GdAu4Si2 (P42/mmc)

The starting structure is that of CeAu4Si2 (P-4m2), with Ce replaced by Gd.

VASP relaxed the atoms and the lattice in PBE+U, with PBE PAW potentials (Si, Gd, Au), a 520 eV cutoff, Gaussian smearing of 0.1 eV, U = 6 eV on Gd f and 6×6×1 k-points along the computed cell's own vectors. The spins are collinear and spin–orbit coupling is left out, so no moment has an orbital part. An atom's moment is the part within a sphere round it, so the atoms' moments needn't add up to the cell's. In a test, a search of spin orders like the one below ended with antiparallel spins for three in four known antiferromagnets, and with parallel ones for seven in eight ferromagnets.

Computing times, on virtual CPUs of a shared Intel Xeon server
Method | k-points | Work | Runs | Total CPU time
PBE+U (VASP) | 6×6×1 | 1 cell of 28 atoms, relaxed | 5 | 8.9 h
A total includes any relaxation, mostly from another method's geometry, and further runs for band edges, spin states, other properties or references, whose cells and meshes can differ.

The PBE+U formation energy is against the pure elements, each relaxed by the same method, and has no fitted corrections. In a test on known compounds, such values lay typically 0.05 eV per atom from measured enthalpies, and over 0.18 in one case of ten. It doesn't show whether the crystal is stable against other compounds.

The crystal is tetragonal (P42/mmc). Its 28-atom cell in extended XYZ format, in Å:
28
Lattice="4.3677 0 0 0 4.3677 0 0 0 27.5076" pbc="T T T"
Si 0 0 26.34
Si 0 0 12.586
Si 2.184 0 21.803
Si 2.184 0 19.459
Si 0 2.184 5.705
Si 0 2.184 8.049
Si 0 0 1.168
Si 0 0 14.921
Gd 0 2.184 20.631
Gd 2.184 0 6.877
Gd 2.184 2.184 0
Gd 2.184 2.184 13.754
Au 2.184 0 2.367
Au 2.184 2.184 18.258
Au 2.184 2.184 23.003
Au 0 2.184 2.377
Au 2.184 0 25.131
Au 0 0 18.251
Au 0 2.184 11.377
Au 2.184 2.184 9.249
Au 2.184 0 11.387
Au 0 0 9.256
Au 0 0 4.497
Au 2.184 0 16.131
Au 0 0 23.01
Au 2.184 2.184 4.505
Au 0 2.184 16.121
Au 0 2.184 25.14

Spin moments in μB, in the same order of atoms:
PBE+U: −0.01 −0.01 −0.01 −0.01 −0.01 −0.01 −0.01 −0.01 6.90 6.90 6.90 6.90 −0.01 −0.01 −0.01 −0.01 −0.01 −0.01 −0.01 −0.01 −0.01 −0.01 −0.01 −0.01 −0.01 −0.01 −0.01 −0.01

Net spin moment of the 28-atom cell: PBE+U gives 28.38 μB
Formation energy: PBE+U gives −0.455 eV/atom
Volume: PBE+U gives 18.74 Å³ per atom

In PBE+U the state given has parallel spins, and no gap or one of under 0.1 eV. Its spins started with sizes of 7 μB on Gd. The crystal was first relaxed from a start with parallel spins, and one other pattern of signs was then tried at that geometry. The first state is the one given. The other had antiparallel spins that cancel, and lay within 1 meV per atom of Gd of it, above or below. So small a difference leaves the true order open. The relaxation kept the symmetry of the atoms and their starting spins. Any distortions of under 0.02 Å were then averaged out. The crystal started in the space group P-4m2 and ended in P42/mmc.